Computed properties of Hf3RuZn2 (P4/mmm)

The starting structure is a calculated one from the Alexandria database (agm002384808).

Method
Structure relaxed by r2SCAN in our DFT code. Also run on that structure: the hybrid HSE06 (our DFT code). Relaxed separately: PBEsol (our DFT code) and the machine-learned potential MACE-MPA-0.

Computing times, on virtual CPUs of a shared AMD EPYC server
Method | k-points | One run
r2SCAN (our DFT code) | 11×11×4 | 50 s on 1 CPU
r2SCAN (VASP) | 11×11×4 | not given
PBEsol (our DFT code) | 11×11×4 | 34 s on 1 CPU
r2SCAN+SOC (our DFT code) | 11×11×4 | 88 s on 2 CPUs
HSE06 (our DFT code) | 10×10×4 | 52 s on 8 CPUs
MACE-MPA-0 | n/a | under 1 s on 1 CPU
One run is the wall time to compute the 6-atom cell from scratch, at fixed geometry with those k-points, plus any analysis of its bands, orbitals and charges, which differs between methods.

HSE06 tends to make a metal's bands too wide and its moments too large, so a GGA is often nearer to measurement. The density of states is a broadened average over interpolated bands, and can be 20% or more from the value at the Fermi level itself.

Structure
The crystal is tetragonal, P4/mmm (No. 123), with a = 3.251 Å, c = 9.864 Å. Its sites are Zn 2h (1/2, 1/2, 0.167); Ru 1d (1/2, 1/2, 1/2); Hf 1a (0, 0, 0), 2g (0, 0, 0.338).

Stability
At 0 K, PBEsol finds no imaginary vibration at the zone centre.

Properties
Property | Method and value
Formation energy (eV/atom) | r2SCAN gives −0.428, PBEsol gives −0.385, MACE-MPA-0 gives −0.387
Volume per atom (Å³) | r2SCAN gives 17.38, PBEsol gives 17.03, MACE-MPA-0 gives 17.67
Bulk modulus (GPa) | PBEsol gives 149, MACE-MPA-0 gives 132
Density of states at E_F (states/eV per atom) | r2SCAN gives 0.29, HSE06 gives 0.17, PBEsol gives 0.37
Shear modulus (GPa) | PBEsol gives 65, MACE-MPA-0 gives 55
Debye temperature from elasticity (K) | PBEsol gives 295, MACE-MPA-0 gives 273
Highest phonon at Γ (cm⁻¹) | PBEsol gives 185, MACE-MPA-0 gives 152

It has no band gap in r2SCAN. It has none in HSE06 either.